Relaxed structures: HfTa2O6

Films of HfTa2O6 with (11-20) faces were cut to different thicknesses. Each has the bulk's composition, and bare surfaces. Indices refer to the conventional cell of the ordered crystal (P-3m1). On the cubic axes of the simpler crystal in which Ta and Hf aren't told apart, (11-20) is of the type {110}. The in-plane lattice was held at the bulk's, and all atoms relaxed.

The (11-20) surface of HfTa2O6 (P-3m1), 3.6 Å film, relaxed in PBEsol (VASP):
18
Lattice="8.2136 0 0 0 6.2184 0 0 0 14.7904" pbc="T T F"
O 4.793 0.945 6.279
O 3.42 5.273 6.279
O 2.123 2.995 6.396
O 6.091 3.224 6.396
O 0.782 1.073 6.478
O 7.432 5.145 6.478
Ta 2.841 1.055 6.936
Hf 0 3.109 6.853
Ta 5.373 5.163 6.936
Hf 0 0 7.938
Ta 5.373 2.054 7.854
Ta 2.841 4.165 7.854
O 7.432 2.036 8.312
O 0.782 4.182 8.312
O 6.091 0.115 8.395
O 2.123 6.104 8.395
O 3.42 2.164 8.511
O 4.793 4.054 8.511

The (11-20) surface of HfTa2O6 (P-3m1), 5.4 Å film, relaxed in PBEsol (VASP):
27
Lattice="8.2136 0 0 0 6.2184 0 0 0 16.5808" pbc="T T F"
O 4.808 1.007 5.992
O 3.406 5.212 5.992
Ta 2.929 0.794 6.59
O 0.808 1.069 6.568
O 7.406 5.149 6.568
Ta 5.284 5.424 6.59
Hf 0 3.109 6.663
O 2.135 3.083 6.655
O 6.079 3.135 6.655
Hf 0 0 8.29
O 6.012 0.231 8.29
O 3.54 1.868 8.29
O 7.594 2.073 8.29
Ta 5.523 2.249 8.29
Ta 2.69 3.969 8.29
O 0.62 4.145 8.29
O 4.673 4.351 8.29
O 2.201 5.987 8.29
Hf 0 3.109 9.917
O 2.135 3.083 9.926
O 6.079 3.135 9.926
Ta 2.929 0.794 9.991
O 0.808 1.069 10.013
O 7.406 5.149 10.013
Ta 5.284 5.424 9.991
O 4.808 1.007 10.589
O 3.406 5.212 10.589

The (11-20) surface of HfTa2O6 (P-3m1), 7.2 Å film, relaxed in PBEsol (VASP):
36
Lattice="8.2136 0 0 0 6.2184 0 0 0 18.3712" pbc="T T F"
O 4.332 1.295 6.135
O 3.882 4.923 6.135
O 6.281 2.905 6.217
O 1.933 3.313 6.217
O 0.559 1.244 6.485
O 7.655 4.974 6.485
Ta 2.635 1.537 6.802
Ta 5.578 4.682 6.802
Hf 0 3.109 6.93
O 6.126 0.197 7.599
O 2.087 6.022 7.599
Ta 5.276 2.028 7.829
Ta 2.937 4.191 7.829
Hf 0 0 8.036
O 3.258 2.179 8.61
O 7.272 2.183 8.557
O 0.941 4.035 8.557
O 4.955 4.039 8.61
O 0.941 0.926 9.814
O 4.955 0.93 9.761
O 3.258 5.288 9.761
O 7.272 5.292 9.814
Hf 0 3.109 10.335
Ta 2.937 1.082 10.542
Ta 5.276 5.137 10.542
O 2.087 2.912 10.772
O 6.126 3.306 10.772
Hf 0 0 11.441
Ta 5.578 1.573 11.569
Ta 2.635 4.646 11.569
O 7.655 1.865 11.886
O 0.559 4.353 11.886
O 1.933 0.204 12.154
O 3.882 1.814 12.236
O 4.332 4.404 12.236
O 6.281 6.014 12.154
